Monoclinic MgAg5 from first principles

MgAg5 was built from ScAg5 (C2/m) by replacing Sc by Mg.

How was it computed?
Our DFT code relaxed the cell in r2SCAN, with our DFT code's soft PAW datasets, plane waves to 500 eV, Gaussian smearing of 0.1 eV. A copy was also relaxed with the hybrid HISS+SOC (our DFT code), PBEsol (our DFT code) and the machine-learned potential SevenNet-0.

Computing times, on virtual CPUs of a shared AMD EPYC server
Method | k-points | One run
r2SCAN (our DFT code) | 10×10×7 | 1.8 min on 1 CPU
PBEsol (our DFT code) | 10×10×7 | 77 s on 1 CPU
TM (VASP) | 10×10×7 | not given
r2SCAN+SOC (our DFT code) | 10×10×7 | 82 s on 4 CPUs
HISS+SOC (our DFT code) | 8×8×6 | 2.9 min on 16 CPUs
SevenNet-0 | n/a | under 1 s on 1 CPU
One run is the wall time to compute the 6-atom cell from scratch, at fixed geometry with those k-points, plus any analysis of its bands, orbitals and charges, which differs between methods.

r2SCAN: This metal's shear constants change too much with the k-mesh or smearing to give. HISS+SOC tends to make a metal's bands too wide and its moments too large, so a GGA is often nearer to measurement. HISS is a doubly range-separated hybrid on PBE, with exact exchange only at middle range. The density of states is a broadened average over interpolated bands, and can be 20% or more from the value at the Fermi level itself.

Where are the atoms?
The crystal is monoclinic (C2/m). Its primitive cell in POSCAR format:
MgAg5
1.0
-1.4244 4.3647 -2.0705
-1.4244 4.3647 2.0705
5.7889 -0.0506 0
Mg Ag
1 5
Direct
0 0 0
0 0 0.5
0.3338 0.3338 0.167
0.6662 0.6662 0.833
0.3334 0.3334 0.6673
0.6666 0.6666 0.3327

What does the calculation predict?
Formation energy (eV/atom): r2SCAN gives −0.084, PBEsol gives −0.117, SevenNet-0 gives −0.109
Volume per atom (Å³): r2SCAN gives 17.39, HISS+SOC gives 17.82, PBEsol gives 16.85, SevenNet-0 gives 18.10
Bulk modulus (GPa): r2SCAN gives 93, PBEsol gives 104, SevenNet-0 gives 82
Density of states at E_F (states/eV per atom): r2SCAN gives 0.26, HISS+SOC gives 0.23, PBEsol gives 0.26
Highest phonon at Γ (cm⁻¹): PBEsol gives 229, SevenNet-0 gives 207

It has no band gap in r2SCAN. It has none in HISS+SOC either.

What is known of its stability?
At 0 K, PBEsol finds no imaginary vibration at the zone centre.